Relaxed structures: MnGa

In MnGa, one Mn atom in 13 (site 1 of 3) was replaced by V or Cr. All runs used one cell of 26 atoms, in which the atoms and the lattice relaxed.

V substituting for Mn (site 1 of 3) in MnGa (R-3m), 1 in 13, spin-polarized, relaxed in r2SCAN (doubtful):
{"group": "R-3m", "cell": {"a": 12.83, "c": 7.905}, "sites": [["Ga", "3b", 0, 0, 0.5], ["Ga", "18f", 0, 0.3806, 0], ["Ga", "18h", 0.0986, 0.5493, 0.5894], ["Mn", "18h", 0.0744, 0.1487, 0.2415], ["Mn", "18h", 0.0978, 0.5489, 0.2342], ["V", "3a", 0, 0, 0]]}

V substituting for Mn (site 1 of 3) in MnGa (R-3m), 1 in 13, spin-polarized, relaxed in PBEsol (doubtful):
{"group": "R-3m", "cell": {"a": 12.429, "c": 7.571}, "sites": [["Ga", "3b", 0, 0, 0.5], ["Ga", "18f", 0, 0.3876, 0], ["Ga", "18h", 0.0978, 0.5489, 0.5916], ["Mn", "18h", 0.0733, 0.1465, 0.2469], ["Mn", "18h", 0.1035, 0.5517, 0.2462], ["V", "3a", 0, 0, 0]]}

Cr substituting for Mn (site 1 of 3) in MnGa (R-3m), 1 in 13, spin-polarized, relaxed in r2SCAN (doubtful):
{"group": "R-3m", "cell": {"a": 12.796, "c": 7.925}, "sites": [["Cr", "3a", 0, 0, 0], ["Ga", "3b", 0, 0, 0.5], ["Ga", "18f", 0, 0.3803, 0], ["Ga", "18h", 0.0993, 0.5497, 0.5886], ["Mn", "18h", 0.074, 0.148, 0.245], ["Mn", "18h", 0.0961, 0.5481, 0.234]]}

Cr substituting for Mn (site 1 of 3) in MnGa (R-3m), 1 in 13, spin-polarized, relaxed in PBEsol (doubtful):
{"group": "R-3m", "cell": {"a": 12.404, "c": 7.607}, "sites": [["Cr", "3a", 0, 0, 0], ["Ga", "3b", 0, 0, 0.5], ["Ga", "18f", 0, 0.3867, 0], ["Ga", "18h", 0.0986, 0.5493, 0.5906], ["Mn", "18h", 0.0728, 0.1455, 0.2453], ["Mn", "18h", 0.1016, 0.5508, 0.244]]}
